Ba2LuWO6 (Fm-3m)

The starting structure is a calculated one, made by putting other elements into a structure from the Materials Project or the Crystallography Open Database and relaxing it with the learned potential PET-OMat.

r2SCAN: meta-GGA DFT (our DFT code), gave the structure
PBEsol: plane-wave DFT (our DFT code), relaxed for itself
PET-OMat-S: machine-learned potential, relaxed for itself

Computing times, on virtual CPUs of a shared AMD EPYC server
Method | k-points | One run
r2SCAN (our DFT code) | 7×7×7 | 34 s on 1 CPU
r2SCAN (VASP) | 7×7×7 | not given
PBEsol (our DFT code) | 7×7×7 | 21 s on 1 CPU
r2SCAN (our DFT code, second run) | 7×7×7 | 20 s on 1 CPU
HSE06 (our DFT code) | 7×7×7 | 45 s on 8 CPUs
HISS (our DFT code) | 7×7×7 | 43 s on 8 CPUs
PET-OMat-S | n/a | under 1 s on 1 CPU
One run is the wall time to compute the 10-atom cell from scratch, at fixed geometry with those k-points, plus any analysis of its bands, orbitals and charges, which differs between methods.

The density of states is a broadened average over interpolated bands, and can be 20% or more from the value at the Fermi level itself.

The crystal is cubic (Fm-3m). Its primitive cell in fractional coordinates:
a, b, c = 5.886, 5.886, 5.886 Å; α, β, γ = 60°, 60°, 60°
O 0.2637 0.2637 0.7363
O 0.7363 0.7363 0.2637
O 0.2637 0.7363 0.2637
O 0.7363 0.2637 0.7363
O 0.2637 0.7363 0.7363
O 0.7363 0.2637 0.2637
Ba 0.75 0.75 0.75
Ba 0.25 0.25 0.25
Lu 0 0 0
W 0.5 0.5 0.5

Property | Method and value
Formation energy (eV/atom) | r2SCAN gives −3.137, PBEsol gives −2.966
Volume per atom (Å³) | r2SCAN gives 14.42, PBEsol gives 14.18, PET-OMat-S gives 15.00
Bulk modulus (GPa) | PBEsol gives 160
Density of states at E_F (states/eV per atom) | r2SCAN gives 0.30, PBEsol gives 0.28
Shear modulus (GPa) | PBEsol gives 86
Debye temperature from elasticity (K) | PBEsol gives 435
Highest phonon at Γ (cm⁻¹) | PBEsol gives 798, PET-OMat-S gives 755

It has no band gap in r2SCAN, and the states at the Fermi level are mainly W d. It has none in HSE06 or HISS either.

At 0 K, PBEsol finds no imaginary vibration at the zone centre, though PET-OMat-S finds it unstable against strain.